Relaxed structures: MnCo3PbSi3

In MnCo3PbSi3, every Si atom was replaced by Ga, Ge or Sn. Each began in the structure of MnCo3PbSi3, and the atoms and the lattice relaxed within its symmetry.

MnCo3PbGe3 (R3), held on the lattice of MnCo3PbSi3, spin-polarized, relaxed in PBEsol (GPAW):
{"group": "R3", "cell": {"a": 6.438, "c": 8.418}, "sites": [["Co", "9b", 0.0003, 0.7547, 0.6133], ["Ge", "9b", 0.1165, 0.3982, 0.0547], ["Mn", "3a", 0, 0, 0.1504], ["Pb", "3a", 0, 0, 0.8454]]}
